Relaxed structures: GaBAsSb

Hydrostatic pressure was applied to GaBAsSb. The atoms and the lattice relaxed at each pressure.

GaBAsSb (Pmm2), at 1.5 GPa, relaxed in r2SCAN (our DFT code):
{"group": "Pmm2", "cell": {"a": 3.783, "b": 3.827, "c": 5.567}, "sites": [["As", "1c", 0.5, 0, 0.7816], ["B", "1a", 0, 0, 0.9851], ["Ga", "1d", 0.5, 0.5, 0.52], ["Sb", "1b", 0, 0.5, 0.2133]]}

GaBAsSb (Pmm2), at 1.5 GPa, relaxed in PBEsol (our DFT code):
{"group": "Pmm2", "cell": {"a": 3.751, "b": 3.813, "c": 5.554}, "sites": [["As", "1c", 0.5, 0, 0.7835], ["B", "1a", 0, 0, 0.9845], ["Ga", "1d", 0.5, 0.5, 0.5209], ["Sb", "1b", 0, 0.5, 0.2111]]}

GaBAsSb (Pmm2), at 1.5 GPa, relaxed in OFR2 (VASP):
{"group": "Pmm2", "cell": {"a": 3.775, "b": 3.82, "c": 5.547}, "sites": [["As", "1c", 0.5, 0, 0.7812], ["B", "1a", 0, 0, 0.9848], ["Ga", "1d", 0.5, 0.5, 0.5198], ["Sb", "1b", 0, 0.5, 0.2142]]}

GaBAsSb (Pmm2), at 3 GPa, relaxed in r2SCAN (our DFT code):
{"group": "Pmm2", "cell": {"a": 3.758, "b": 3.807, "c": 5.541}, "sites": [["As", "1c", 0.5, 0, 0.7818], ["B", "1a", 0, 0, 0.9848], ["Ga", "1d", 0.5, 0.5, 0.5203], ["Sb", "1b", 0, 0.5, 0.2131]]}

GaBAsSb (Pmm2), at 3 GPa, relaxed in PBEsol (our DFT code):
{"group": "Pmm2", "cell": {"a": 3.726, "b": 3.793, "c": 5.529}, "sites": [["As", "1c", 0.5, 0, 0.7837], ["B", "1a", 0, 0, 0.9842], ["Ga", "1d", 0.5, 0.5, 0.5212], ["Sb", "1b", 0, 0.5, 0.2109]]}

GaBAsSb (Pmm2), at 3 GPa, relaxed in OFR2 (VASP):
{"group": "Pmm2", "cell": {"a": 3.75, "b": 3.8, "c": 5.52}, "sites": [["As", "1c", 0.5, 0, 0.7814], ["B", "1a", 0, 0, 0.9845], ["Ga", "1d", 0.5, 0.5, 0.5202], ["Sb", "1b", 0, 0.5, 0.2139]]}

GaBAsSb (Pmm2), at 6 GPa, relaxed in r2SCAN (our DFT code):
{"group": "Pmm2", "cell": {"a": 3.715, "b": 3.771, "c": 5.494}, "sites": [["As", "1c", 0.5, 0, 0.7822], ["B", "1a", 0, 0, 0.9843], ["Ga", "1d", 0.5, 0.5, 0.5209], ["Sb", "1b", 0, 0.5, 0.2127]]}

GaBAsSb (Pmm2), at 6 GPa, relaxed in PBEsol (our DFT code):
{"group": "Pmm2", "cell": {"a": 3.679, "b": 3.757, "c": 5.485}, "sites": [["As", "1c", 0.5, 0, 0.784], ["B", "1a", 0, 0, 0.9838], ["Ga", "1d", 0.5, 0.5, 0.5219], ["Sb", "1b", 0, 0.5, 0.2102]]}

GaBAsSb (Pmm2), at 6 GPa, relaxed in OFR2 (VASP):
{"group": "Pmm2", "cell": {"a": 3.705, "b": 3.764, "c": 5.472}, "sites": [["As", "1c", 0.5, 0, 0.7818], ["B", "1a", 0, 0, 0.9839], ["Ga", "1d", 0.5, 0.5, 0.5209], ["Sb", "1b", 0, 0.5, 0.2134]]}
